Tetragonal Cs2HgInBr6 from first principles

This crystal was modelled from Cs2AuInI6 (P4/mmm; itself made from CsPbI3 by substitution) by replacing I by Br, then replacing Au by Hg.

Method
The geometry is from PBEsol (VASP, 500 eV cutoff) under symmetry constraints. Values from the machine-learned potential SevenNet-l3i5 follow a separate relaxation.

Computing times, on virtual CPUs of a shared server
Method | k-points | One run
PBEsol (VASP) | 6×6×3 | 3.1 min on 2 CPUs
r2SCAN (VASP) | 6×6×3 | 4.8 min on 6 CPUs
SevenNet-l3i5 | n/a | under 1 s on 1 CPU
One run is the wall time to compute the 10-atom cell from scratch, at fixed geometry with those k-points, plus any analysis of its bands, orbitals and charges, which differs between methods.

The density of states is a broadened average over interpolated bands, and can be 20% or more from the value at the Fermi level itself. The orbitals' densities at the program's own Fermi level add up to more than the PBEsol density of states. Two such values in three are over 10% too low, and some by half. The formation energy's elemental references include the Br2 molecule.

Structure
Tetragonal, P4/mmm (No. 123), with a = 5.555 Å, c = 11.294 Å
In 1a (0, 0, 0)
Br 2f (0, 1/2, 0), 2g (0, 0, 0.2389), 2e (0, 1/2, 1/2)
Cs 2h (1/2, 1/2, 0.2639)
Hg 1b (0, 0, 1/2)

Properties
Property | Method and value
Formation energy (eV/atom) | PBEsol gives −1.266, SevenNet-l3i5 gives −1.222
Volume per atom (Å³) | PBEsol gives 34.85, SevenNet-l3i5 gives 37.40
Bulk modulus (GPa) | SevenNet-l3i5 gives 21
Density of states at E_F (states/eV per atom) | PBEsol gives 0.11

It has no band gap in PBEsol, and the states at the Fermi level are mainly Br p and In s. Local-orbital optB88-vdW in the program SIESTA disagrees on the formation energy, giving −1.695 eV/atom.

Stability
At 0 K, SevenNet-l3i5 finds it unstable, with imaginary vibration in a supercell of 40 atoms (down to 64i cm⁻¹).